Tetragonal Ni9ZnSn2 from first principles

Ni9ZnSn2 was modelled from Ni9ZnSb2 (P4/mmm) by replacing Sb by Sn.

Method
Structure relaxed by r2SCAN in a DFT program. Relaxed separately: the hybrid HSE06, PBEsol and the machine-learned potential SevenNet-0.

Computing times, on virtual CPUs of a shared AMD EPYC server
Method | k-points | One run
r2SCAN | 8×8×3 | 1.8 min on 1 CPU
PBEsol | 8×8×3 | 74 s on 1 CPU
r2SCAN (second run) | 8×8×3 | 68 s on 1 CPU
HSE06 | 8×8×3 | 92 s on 12 CPUs
SevenNet-0 | n/a | under 1 s on 1 CPU
One run is the wall time to compute the 12-atom cell from scratch, at fixed geometry with those k-points, plus any analysis of its bands, orbitals and charges, which differs between methods.

r2SCAN tends to overstate a metal's moments. HSE06 tends to make a metal's bands too wide and its moments too large, so a GGA is often nearer to measurement. The density of states is a broadened average over interpolated bands, and can be 20% or more from the value at the Fermi level itself. Bulk Ni9ZnSn2 was computed with parallel spins. At its relaxed geometry under PBEsol, one antiparallel start ends within 15 meV per magnetic atom, so the true order is left open. That test may not hold for r2SCAN, which finds much larger moments.

Properties
Property | r2SCAN | HSE06 | PBEsol | SevenNet-0
Formation energy (eV/atom) | −0.113 | n/a | −0.178 | −0.161
Spin moment per atom (μB) | 0.18 | 0.40 | 0.12 | n/a
Volume per atom (Å³) | 12.05 | n/a | 11.93 | 12.43
Bulk modulus (GPa) | 187 | n/a | 193 | 183
Density of states within 0.4 eV of E_F (states/eV per atom) | 0.73 | 0.28 | 1.06 | n/a
Shear modulus (GPa) | 84 | n/a | 82 | 58
Debye temperature from elasticity (K) | 431 | n/a | 424 | 362
Highest phonon at Γ (cm⁻¹) | n/a | n/a | 273 | 244

It has no band gap in r2SCAN, and the states at the Fermi level are mainly Ni d. It has none in HSE06 either.

Stability
At 0 K, PBEsol finds no imaginary vibration at the zone centre.

Structure
Tetragonal, P4/mmm (No. 123), with a = 3.663 Å, c = 10.780 Å
Ni 1a (0, 0, 0), 2e (0, 1/2, 1/2), 2g (0, 0, 0.3296), 4i (0, 1/2, 0.1545)
Zn 1c (1/2, 1/2, 0)
Sn 2h (1/2, 1/2, 0.3260)